Relaxed structures: B5N4P

In B5N4P, every P atom was replaced by As or Sb. Each began in the structure of B5N4P, and the atoms and the lattice relaxed within its symmetry.

B5N4P (I-4), relaxed in LDA (ABINIT):
{"group": "I-4", "cell": {"a": 5.986, "c": 3.786}, "sites": [["B", "2a", 0, 0, 0], ["B", "8g", 0.1113, 0.2783, 0.4676], ["N", "8g", 0.0972, 0.8077, 0.2525], ["P", "2d", 0, 0.5, 0.75]]}

B5N4As (I-4), relaxed in LDA (ABINIT):
{"group": "I-4", "cell": {"a": 6.062, "c": 3.833}, "sites": [["As", "2d", 0, 0.5, 0.75], ["B", "2a", 0, 0, 0], ["B", "8g", 0.1137, 0.2732, 0.4604], ["N", "8g", 0.0967, 0.8094, 0.2536]]}

B5N4Sb (I-4), relaxed in LDA (ABINIT):
{"group": "I-4", "cell": {"a": 6.246, "c": 3.942}, "sites": [["B", "2a", 0, 0, 0], ["B", "8g", 0.1173, 0.2622, 0.4483], ["N", "8g", 0.0951, 0.8141, 0.255], ["Sb", "2d", 0, 0.5, 0.75]]}

B5N4As (I-4), held on the lattice of B5N4P, relaxed in LDA (ABINIT):
{"group": "I-4", "cell": {"a": 5.986, "c": 3.786}, "sites": [["As", "2d", 0, 0.5, 0.75], ["B", "2a", 0, 0, 0], ["B", "8g", 0.1145, 0.273, 0.4593], ["N", "8g", 0.0968, 0.8094, 0.2532]]}
